Relaxed structures: Sr2RuCoSi2

In Sr2RuCoSi2, a fraction x of the Co atoms was replaced by Ni. Every composition used one cell of 12 atoms with 2 of these sites, and the atoms and the lattice relaxed.

Sr2RuCoSi2 (P-4m2), relaxed in r2SCAN (our DFT code):
{"group": "P-4m2", "cell": {"a": 4.076, "c": 8.774}, "sites": [["Co", "1a", 0, 0, 0], ["Ru", "1b", 0.5, 0.5, 0], ["Si", "2g", 0, 0.5, 0.1247], ["Sr", "2g", 0, 0.5, 0.7047]]}

Sr2RuCoSi2 (P-4m2), relaxed in PBEsol (our DFT code):
{"group": "P-4m2", "cell": {"a": 4.057, "c": 8.354}, "sites": [["Co", "1a", 0, 0, 0], ["Ru", "1b", 0.5, 0.5, 0], ["Si", "2g", 0, 0.5, 0.1334], ["Sr", "2g", 0, 0.5, 0.6973]]}

Sr2RuCoSi2 (P-4m2), relaxed in r2SCAN+rVV10 (our DFT code):
{"group": "P-4m2", "cell": {"a": 4.067, "c": 8.633}, "sites": [["Co", "1a", 0, 0, 0], ["Ru", "1b", 0.5, 0.5, 0], ["Si", "2g", 0, 0.5, 0.1273], ["Sr", "2g", 0, 0.5, 0.7014]]}

Sr2RuCoSi2 (P-4m2), relaxed in r2SCAN-L (VASP):
{"group": "P-4m2", "cell": {"a": 4.081, "c": 8.674}, "sites": [["Co", "1a", 0, 0, 0], ["Ru", "1b", 0.5, 0.5, 0], ["Si", "2g", 0, 0.5, 0.1286], ["Sr", "2g", 0, 0.5, 0.7015]]}

Sr2RuCoSi2 (P-4m2), relaxed in HSE12s (our DFT code):
{"group": "P-4m2", "cell": {"a": 4.096, "c": 8.654}, "sites": [["Co", "1a", 0, 0, 0], ["Ru", "1b", 0.5, 0.5, 0], ["Si", "2g", 0, 0.5, 0.1186], ["Sr", "2g", 0, 0.5, 0.7072]]}

Sr2RuCoSi2 (P-4m2), relaxed in HSE06 (our DFT code):
{"group": "P-4m2", "cell": {"a": 4.083, "c": 8.693}, "sites": [["Co", "1a", 0, 0, 0], ["Ru", "1b", 0.5, 0.5, 0], ["Si", "2g", 0, 0.5, 0.1212], ["Sr", "2g", 0, 0.5, 0.7055]]}

Sr4Ru2CoNiSi4 (I-42m), relaxed in PBEsol (our DFT code):
{"group": "I-42m", "cell": {"a": 5.681, "c": 16.997}, "sites": [["Co", "2b", 0, 0, 0.5], ["Ni", "2a", 0, 0, 0], ["Ru", "4c", 0, 0.5, 0], ["Si", "8i", 0.2445, 0.2445, 0.4314], ["Sr", "8i", 0.2488, 0.2488, 0.1531]]}

Sr4Ru2CoNiSi4 (I-42m), relaxed in r2SCAN+rVV10 (our DFT code):
{"group": "I-42m", "cell": {"a": 5.692, "c": 17.535}, "sites": [["Co", "2b", 0, 0, 0.5], ["Ni", "2a", 0, 0, 0], ["Ru", "4c", 0, 0.5, 0], ["Si", "8i", 0.2442, 0.2442, 0.4341], ["Sr", "8i", 0.2489, 0.2489, 0.1512]]}

Sr4Ru2CoNiSi4 (I-42m), relaxed in r2SCAN-L (VASP):
{"group": "I-42m", "cell": {"a": 5.714, "c": 17.636}, "sites": [["Co", "2b", 0, 0, 0.5], ["Ni", "2a", 0, 0, 0], ["Ru", "4c", 0, 0.5, 0], ["Si", "8i", 0.2443, 0.2443, 0.4336], ["Sr", "8i", 0.249, 0.249, 0.1511]]}

Sr4Ru2CoNiSi4 (I-42m), relaxed in HSE12s (our DFT code):
{"group": "I-42m", "cell": {"a": 5.716, "c": 17.604}, "sites": [["Co", "2b", 0, 0, 0.5], ["Ni", "2a", 0, 0, 0], ["Ru", "4c", 0, 0.5, 0], ["Si", "8i", 0.2421, 0.2421, 0.4374], ["Sr", "8i", 0.2494, 0.2494, 0.1488]]}

Sr4Ru2CoNiSi4 (I-42m), relaxed in HSE06 (our DFT code):
{"group": "I-42m", "cell": {"a": 5.709, "c": 17.634}, "sites": [["Co", "2b", 0, 0, 0.5], ["Ni", "2a", 0, 0, 0], ["Ru", "4c", 0, 0.5, 0], ["Si", "8i", 0.2423, 0.2423, 0.4363], ["Sr", "8i", 0.2492, 0.2492, 0.1496]]}

Sr2RuNiSi2 (P-4m2), relaxed in r2SCAN (our DFT code):
{"group": "P-4m2", "cell": {"a": 3.991, "c": 9.058}, "sites": [["Ni", "1a", 0, 0, 0], ["Ru", "1b", 0.5, 0.5, 0], ["Si", "2g", 0, 0.5, 0.133], ["Sr", "2g", 0, 0.5, 0.6974]]}

Sr2RuNiSi2 (P-4m2), relaxed in PBEsol (our DFT code):
{"group": "P-4m2", "cell": {"a": 3.973, "c": 8.695}, "sites": [["Ni", "1a", 0, 0, 0], ["Ru", "1b", 0.5, 0.5, 0], ["Si", "2g", 0, 0.5, 0.14], ["Sr", "2g", 0, 0.5, 0.692]]}

Sr2RuNiSi2 (P-4m2), relaxed in r2SCAN+rVV10 (our DFT code):
{"group": "P-4m2", "cell": {"a": 3.981, "c": 8.939}, "sites": [["Ni", "1a", 0, 0, 0], ["Ru", "1b", 0.5, 0.5, 0], ["Si", "2g", 0, 0.5, 0.1352], ["Sr", "2g", 0, 0.5, 0.6947]]}

Sr2RuNiSi2 (P-4m2), relaxed in HSE12s (our DFT code):
{"group": "P-4m2", "cell": {"a": 3.983, "c": 9.018}, "sites": [["Ni", "1a", 0, 0, 0], ["Ru", "1b", 0.5, 0.5, 0], ["Si", "2g", 0, 0.5, 0.13], ["Sr", "2g", 0, 0.5, 0.698]]}

Sr2RuNiSi2 (P-4m2), relaxed in HSE06 (our DFT code):
{"group": "P-4m2", "cell": {"a": 3.985, "c": 9.012}, "sites": [["Ni", "1a", 0, 0, 0], ["Ru", "1b", 0.5, 0.5, 0], ["Si", "2g", 0, 0.5, 0.1319], ["Sr", "2g", 0, 0.5, 0.6969]]}
